Li8SrCdB4O12 (P2/m)

Li8SrCdB4O12 was modelled from Li4CaB2O6 (Pnnm) by replacing 50% of the Ca by Sr in an ordered pattern, then replacing Ca by Cd.

Method
Quantum ESPRESSO relaxed the cell in PBE, with GBRV 1.5 ultrasoft PBE pseudopotentials, cutoffs of 45 Ry for the orbitals and 360 Ry for the density, and Gaussian smearing of 0.02 eV. That geometry also served for the hybrid HSE06@PBE (GPAW). A copy was also relaxed with the machine-learned potential MACE-MPA-0.

Computing times, on virtual CPUs of a shared server
Method | k-points | One run
PBE (Quantum ESPRESSO) | 3×2×6 | 2.6 min on 8 CPUs
SCAN (VASP) | 3×2×6 | not given
HSE06@PBE (GPAW) | 2×1×3 | not given
MACE-MPA-0 | n/a | 1.1 s on 1 CPU
One run is the wall time to compute the 26-atom cell from scratch, at fixed geometry with those k-points, plus any analysis of its bands, orbitals and charges, which differs between methods.

Structure
The crystal is monoclinic, P2/m (No. 10), with a = 8.376 Å, b = 3.523 Å, c = 9.305 Å, β = 91.8°. Its sites are Li 2m (0.513, 0, 0.187), 2n (0.006, 1/2, 0.296), 2n (0.701, 1/2, 0.036), 2m (0.157, 0, 0.453); B 2n (0.260, 1/2, 0.214), 2m (0.227, 0, 0.715); O 2n (0.231, 1/2, 0.360), 2m (0.748, 0, 0.135), 2n (0.410, 1/2, 0.158), 2m (0.075, 0, 0.652), 2m (0.360, 0, 0.630), 2n (0.125, 1/2, 0.117); Sr 1h (1/2, 1/2, 1/2); Cd 1a (0, 0, 0).

Stability
At 0 K, MACE-MPA-0 finds no imaginary vibration in a supercell of 52 atoms.

Properties
Property | Method and value
Band gap (eV) | PBE gives 3.57, HSE06@PBE gives 5.28
Formation energy (eV/atom) | PBE gives −2.282, MACE-MPA-0 gives −2.397
Volume per atom (Å³) | PBE gives 10.55, MACE-MPA-0 gives 10.70
Bulk modulus (GPa) | MACE-MPA-0 gives 73
Harmonic-mean electron mass (m_e) | PBE gives 0.733

In PBE the gap is nearly direct; the valence edge is mainly O p.